Relaxed structures: Pd7Cu4Ga

Films of Pd7Cu4Ga with (10-10) faces were cut to different thicknesses. Each has the bulk's composition, and bare surfaces. Indices refer to the conventional cell of the ordered crystal (P-3m1). The in-plane lattice was held at the bulk's, and all atoms relaxed.

Pd7Cu4Ga (P-3m1), relaxed in PBEsol:
{"group": "P-3m1", "cell": {"a": 4.241, "c": 10.377}, "sites": [["Cu", "2d", "1/3", "2/3", 0.6756], ["Cu", "2d", "1/3", "2/3", 0.9106], ["Ga", "1b", 0, 0, 0.5], ["Pd", "1a", 0, 0, 0], ["Pd", "2c", 0, 0, 0.2628], ["Pd", "2d", "1/3", "2/3", 0.1547], ["Pd", "2d", "1/3", "2/3", 0.4215]]}

Pd7Cu4Ga (P-3m1), relaxed in r2SCAN+rVV10:
{"group": "P-3m1", "cell": {"a": 4.248, "c": 10.397}, "sites": [["Cu", "2d", "1/3", "2/3", 0.6757], ["Cu", "2d", "1/3", "2/3", 0.9105], ["Ga", "1b", 0, 0, 0.5], ["Pd", "1a", 0, 0, 0], ["Pd", "2c", 0, 0, 0.2636], ["Pd", "2d", "1/3", "2/3", 0.1543], ["Pd", "2d", "1/3", "2/3", 0.4222]]}

The (10-10) surface of Pd7Cu4Ga (P-3m1), 3.7 Å film, relaxed in r2SCAN:
12
Lattice="4.2675 0 0 0 10.4438 0 0 0 15.4486" pbc="T T F"
Pd 0 1.603 6.514
Cu 0 7.013 6.55
Pd 0 4.389 6.607
Cu 0 9.478 6.606
Pd 2.134 0 7.724
Ga 2.134 5.222 7.724
Pd 2.134 7.714 7.656
Pd 2.134 2.729 7.793
Cu 0 0.965 8.843
Pd 0 6.054 8.841
Cu 0 3.431 8.899
Pd 0 8.841 8.934

The (10-10) surface of Pd7Cu4Ga (P-3m1), 3.7 Å film, relaxed in PBEsol:
12
Lattice="4.241 0 0 0 10.3767 0 0 0 15.4486" pbc="T T F"
Pd 0 1.589 6.545
Cu 0 6.954 6.527
Pd 0 4.334 6.63
Cu 0 9.413 6.584
Pd 2.121 7.68 7.647
Pd 2.121 0 7.724
Ga 2.121 5.188 7.724
Pd 2.121 2.696 7.801
Pd 0 6.042 8.819
Cu 0 0.963 8.864
Cu 0 3.423 8.921
Pd 0 8.787 8.903

The (10-10) surface of Pd7Cu4Ga (P-3m1), 3.7 Å film, relaxed in r2SCAN+rVV10:
12
Lattice="4.2482 0 0 0 10.3965 0 0 0 15.4486" pbc="T T F"
Pd 0 1.583 6.519
Cu 0 6.963 6.533
Pd 0 4.354 6.613
Cu 0 9.419 6.596
Pd 2.124 7.687 7.639
Pd 2.124 0 7.724
Ga 2.124 5.198 7.724
Pd 2.124 2.71 7.809
Pd 0 6.043 8.835
Cu 0 0.978 8.852
Cu 0 3.434 8.916
Pd 0 8.813 8.93

The (10-10) surface of Pd7Cu4Ga (P-3m1), 7.3 Å film, relaxed in r2SCAN:
24
Lattice="4.2675 0 0 0 10.4438 0 0 0 19.1215" pbc="T T F"
Pd 0 4.58 6.708
Pd 0 1.794 6.808
Cu 0 7.126 6.789
Cu 0 9.63 6.874
Pd 2.134 3.186 7.54
Ga 2.134 5.682 7.55
Pd 2.134 8.158 7.52
Pd 2.134 0.39 7.593
Cu 0 0.691 9.137
Cu 0 3.225 9.086
Pd 0 5.923 9.105
Pd 0 8.597 9.168
Pd 2.134 1.847 9.954
Pd 2.134 4.521 10.016
Cu 2.134 7.219 10.036
Cu 2.134 9.753 9.985
Pd 0 10.054 11.528
Pd 0 2.286 11.602
Ga 0 4.761 11.572
Pd 0 7.258 11.582
Cu 2.134 0.814 12.247
Cu 2.134 3.318 12.333
Pd 2.134 8.65 12.313
Pd 2.134 5.864 12.413

The (10-10) surface of Pd7Cu4Ga (P-3m1), 7.3 Å film, relaxed in PBEsol:
24
Lattice="4.241 0 0 0 10.3767 0 0 0 19.1215" pbc="T T F"
Pd 0 4.561 6.738
Pd 0 1.82 6.843
Cu 0 7.104 6.821
Cu 0 9.604 6.898
Pd 2.121 8.169 7.53
Pd 2.121 0.438 7.598
Pd 2.121 3.191 7.551
Ga 2.121 5.692 7.558
Cu 0 3.204 9.104
Pd 0 5.879 9.117
Cu 0 0.678 9.155
Pd 0 8.524 9.171
Pd 2.121 1.853 9.95
Pd 2.121 4.498 10.004
Cu 2.121 7.173 10.018
Cu 2.121 9.699 9.967
Pd 0 9.938 11.524
Pd 0 2.208 11.591
Ga 0 4.685 11.563
Pd 0 7.186 11.571
Cu 2.121 0.773 12.223
Cu 2.121 3.273 12.3
Pd 2.121 8.557 12.279
Pd 2.121 5.816 12.383

The (10-10) surface of Pd7Cu4Ga (P-3m1), 7.3 Å film, relaxed in r2SCAN+rVV10:
24
Lattice="4.2482 0 0 0 10.3965 0 0 0 19.1215" pbc="T T F"
Pd 0 4.543 6.71
Pd 0 1.777 6.803
Cu 0 7.084 6.781
Cu 0 9.58 6.862
Pd 2.124 8.111 7.527
Pd 2.124 0.377 7.607
Pd 2.124 3.154 7.559
Ga 2.124 5.644 7.558
Cu 0 0.693 9.133
Cu 0 3.21 9.089
Pd 0 5.895 9.096
Pd 0 8.561 9.157
Pd 2.124 1.835 9.964
Pd 2.124 4.502 10.025
Cu 2.124 7.187 10.033
Cu 2.124 9.704 9.989
Pd 0 10.02 11.514
Pd 0 2.286 11.594
Ga 0 4.753 11.564
Pd 0 7.242 11.562
Cu 2.124 0.817 12.26
Cu 2.124 3.312 12.341
Pd 2.124 8.62 12.319
Pd 2.124 5.854 12.412

The (10-10) surface of Pd7Cu4Ga (P-3m1), 11.0 Å film, relaxed in r2SCAN:
36
Lattice="4.2675 0 0 0 10.4438 0 0 0 22.7943" pbc="T T F"
Pd 0 1.475 6.584
Pd 0 4.294 6.622
Cu 0 6.876 6.584
Cu 0 9.357 6.599
Pd 2.134 7.743 7.543
Pd 2.134 2.767 7.605
Ga 2.134 5.256 7.584
Pd 2.134 0.006 7.677
Cu 0 3.286 8.947
Cu 0 0.836 8.98
Pd 0 5.948 8.957
Pd 0 8.737 8.97
Pd 2.134 1.647 10.142
Cu 2.134 7.081 10.081
Pd 2.134 4.411 10.159
Cu 2.134 9.539 10.171
Pd 0 0 11.397
Pd 0 2.781 11.406
Ga 0 5.222 11.397
Pd 0 7.663 11.388
Cu 2.134 0.905 12.624
Pd 2.134 6.033 12.635
Cu 2.134 3.363 12.714
Pd 2.134 8.797 12.653
Pd 0 1.707 13.824
Pd 0 4.496 13.837
Cu 0 7.158 13.847
Cu 0 9.607 13.815
Pd 2.134 10.438 15.118
Ga 2.134 5.188 15.211
Pd 2.134 7.677 15.19
Pd 2.134 2.701 15.251
Cu 0 1.087 16.195
Cu 0 3.568 16.21
Pd 0 6.149 16.173
Pd 0 8.969 16.21

The (10-10) surface of Pd7Cu4Ga (P-3m1), 11.0 Å film, relaxed in PBEsol:
36
Lattice="4.241 0 0 0 10.3767 0 0 0 22.7943" pbc="T T F"
Pd 0 1.471 6.618
Cu 0 6.822 6.609
Cu 0 9.296 6.617
Pd 0 4.246 6.66
Pd 2.121 2.737 7.631
Ga 2.121 5.227 7.605
Pd 2.121 7.711 7.568
Pd 2.121 0.014 7.698
Cu 0 0.833 8.998
Cu 0 3.267 8.974
Pd 0 5.916 8.973
Pd 0 8.68 8.977
Cu 2.121 7.03 10.086
Pd 2.121 1.636 10.153
Pd 2.121 4.373 10.169
Cu 2.121 9.473 10.173
Pd 0 0 11.397
Pd 0 2.747 11.414
Ga 0 5.188 11.397
Pd 0 7.629 11.381
Cu 2.121 0.904 12.622
Pd 2.121 6.004 12.625
Pd 2.121 8.741 12.641
Cu 2.121 3.347 12.708
Pd 0 1.696 13.818
Pd 0 4.461 13.821
Cu 0 7.109 13.821
Cu 0 9.544 13.796
Pd 2.121 10.362 15.096
Pd 2.121 2.666 15.227
Ga 2.121 5.15 15.189
Pd 2.121 7.64 15.163
Pd 0 6.131 16.135
Cu 0 1.08 16.178
Cu 0 3.555 16.186
Pd 0 8.906 16.176

The (10-10) surface of Pd7Cu4Ga (P-3m1), 11.0 Å film, relaxed in r2SCAN+rVV10:
36
Lattice="4.2482 0 0 0 10.3965 0 0 0 22.7943" pbc="T T F"
Pd 0 1.456 6.593
Pd 0 4.257 6.636
Cu 0 6.829 6.589
Cu 0 9.299 6.602
Pd 2.124 2.737 7.629
Ga 2.124 5.221 7.6
Pd 2.124 7.7 7.558
Pd 2.124 10.392 7.692
Cu 0 0.837 8.988
Cu 0 3.275 8.963
Pd 0 5.923 8.964
Pd 0 8.7 8.973
Cu 2.124 7.044 10.086
Pd 2.124 1.634 10.152
Pd 2.124 4.387 10.166
Cu 2.124 9.489 10.174
Pd 0 0 11.397
Pd 0 2.762 11.411
Ga 0 5.198 11.397
Pd 0 7.634 11.383
Cu 2.124 0.907 12.621
Pd 2.124 6.01 12.628
Pd 2.124 8.762 12.643
Cu 2.124 3.353 12.708
Pd 0 1.697 13.821
Pd 0 4.473 13.83
Cu 0 7.122 13.831
Cu 0 9.559 13.807
Pd 2.124 0.004 15.102
Pd 2.124 2.697 15.236
Ga 2.124 5.175 15.194
Pd 2.124 7.659 15.165
Cu 0 1.097 16.192
Cu 0 3.568 16.205
Pd 0 6.139 16.158
Pd 0 8.941 16.201
